Relaxed structures: Mg2SSe

Biaxial strain was applied to Mg2SSe in the (0001) plane. Positive strain is tensile. Indices refer to the conventional cell of the ordered crystal (R-3m). On the cubic axes of the simpler crystal in which S and Se aren't told apart, (0001) is of the type {111}. The atoms and the rest of the lattice relaxed, so that the only stress is the imposed one.

Mg2SSe (R-3m), relaxed in BEEF-vdW (VASP):
{"group": "R-3m", "cell": {"a": 3.805, "c": 18.657}, "sites": [["Mg", "6c", 0, 0, 0.2466], ["S", "3b", 0, 0, 0.5], ["Se", "3a", 0, 0, 0]]}

Mg2SSe (R-3m), relaxed in LDA (SIESTA):
{"group": "R-3m", "cell": {"a": 3.743, "c": 18.332}, "sites": [["Mg", "6c", 0, 0, 0.2465], ["S", "3b", 0, 0, 0.5], ["Se", "3a", 0, 0, 0]]}

Mg2SSe (R-3m), -1% biaxial strain in the (0001) plane, relaxed in BEEF-vdW (VASP):
{"group": "R-3m", "cell": {"a": 3.767, "c": 18.752}, "sites": [["Mg", "6c", 0, 0, 0.2466], ["S", "3b", 0, 0, 0.5], ["Se", "3a", 0, 0, 0]]}

Mg2SSe (R-3m), -1% biaxial strain in the (0001) plane, relaxed in LDA (SIESTA):
{"group": "R-3m", "cell": {"a": 3.705, "c": 18.439}, "sites": [["Mg", "6c", 0, 0, 0.2464], ["S", "3b", 0, 0, 0.5], ["Se", "3a", 0, 0, 0]]}

Mg2SSe (R-3m), -2% biaxial strain in the (0001) plane, relaxed in r2SCAN (VASP):
{"group": "R-3m", "cell": {"a": 3.693, "c": 18.657}, "sites": [["Mg", "6c", 0, 0, 0.2468], ["S", "3b", 0, 0, 0.5], ["Se", "3a", 0, 0, 0]]}

Mg2SSe (R-3m), -2% biaxial strain in the (0001) plane, relaxed in PBEsol (Quantum ESPRESSO):
{"group": "R-3m", "cell": {"a": 3.681, "c": 18.625}, "sites": [["Mg", "6c", 0, 0, 0.2466], ["S", "3b", 0, 0, 0.5], ["Se", "3a", 0, 0, 0]]}

Mg2SSe (R-3m), -2% biaxial strain in the (0001) plane, relaxed in BEEF-vdW (VASP):
{"group": "R-3m", "cell": {"a": 3.729, "c": 18.847}, "sites": [["Mg", "6c", 0, 0, 0.2466], ["S", "3b", 0, 0, 0.5], ["Se", "3a", 0, 0, 0]]}

Mg2SSe (R-3m), -2% biaxial strain in the (0001) plane, relaxed in LDA (SIESTA):
{"group": "R-3m", "cell": {"a": 3.668, "c": 18.547}, "sites": [["Mg", "6c", 0, 0, 0.2464], ["S", "3b", 0, 0, 0.5], ["Se", "3a", 0, 0, 0]]}

Mg2SSe (R-3m), -3% biaxial strain in the (0001) plane, relaxed in r2SCAN (VASP):
{"group": "R-3m", "cell": {"a": 3.655, "c": 18.753}, "sites": [["Mg", "6c", 0, 0, 0.2468], ["S", "3b", 0, 0, 0.5], ["Se", "3a", 0, 0, 0]]}

Mg2SSe (R-3m), -3% biaxial strain in the (0001) plane, relaxed in PBEsol (Quantum ESPRESSO):
{"group": "R-3m", "cell": {"a": 3.644, "c": 18.733}, "sites": [["Mg", "6c", 0, 0, 0.2466], ["S", "3b", 0, 0, 0.5], ["Se", "3a", 0, 0, 0]]}

Mg2SSe (R-3m), -3% biaxial strain in the (0001) plane, relaxed in BEEF-vdW (VASP):
{"group": "R-3m", "cell": {"a": 3.691, "c": 18.943}, "sites": [["Mg", "6c", 0, 0, 0.2465], ["S", "3b", 0, 0, 0.5], ["Se", "3a", 0, 0, 0]]}

Mg2SSe (R-3m), -3% biaxial strain in the (0001) plane, relaxed in LDA (SIESTA):
{"group": "R-3m", "cell": {"a": 3.63, "c": 18.656}, "sites": [["Mg", "6c", 0, 0, 0.2464], ["S", "3b", 0, 0, 0.5], ["Se", "3a", 0, 0, 0]]}

Mg2SSe (R-3m), -3% biaxial strain in the (0001) plane, other dimensions held, relaxed in r2SCAN (VASP):
{"group": "R-3m", "cell": {"a": 3.655, "c": 18.467}, "sites": [["Mg", "6c", 0, 0, 0.2467], ["S", "3b", 0, 0, 0.5], ["Se", "3a", 0, 0, 0]]}

Mg2SSe (R-3m), -3% biaxial strain in the (0001) plane, other dimensions held, relaxed in PBEsol (Quantum ESPRESSO):
{"group": "R-3m", "cell": {"a": 3.644, "c": 18.411}, "sites": [["Mg", "6c", 0, 0, 0.2466], ["S", "3b", 0, 0, 0.5], ["Se", "3a", 0, 0, 0]]}

Mg2SSe (R-3m), -3% biaxial strain in the (0001) plane, other dimensions held, relaxed in BEEF-vdW (VASP):
{"group": "R-3m", "cell": {"a": 3.691, "c": 18.657}, "sites": [["Mg", "6c", 0, 0, 0.2465], ["S", "3b", 0, 0, 0.5], ["Se", "3a", 0, 0, 0]]}

Mg2SSe (R-3m), -3% biaxial strain in the (0001) plane, other dimensions held, relaxed in LDA (SIESTA):
{"group": "R-3m", "cell": {"a": 3.63, "c": 18.332}, "sites": [["Mg", "6c", 0, 0, 0.2464], ["S", "3b", 0, 0, 0.5], ["Se", "3a", 0, 0, 0]]}
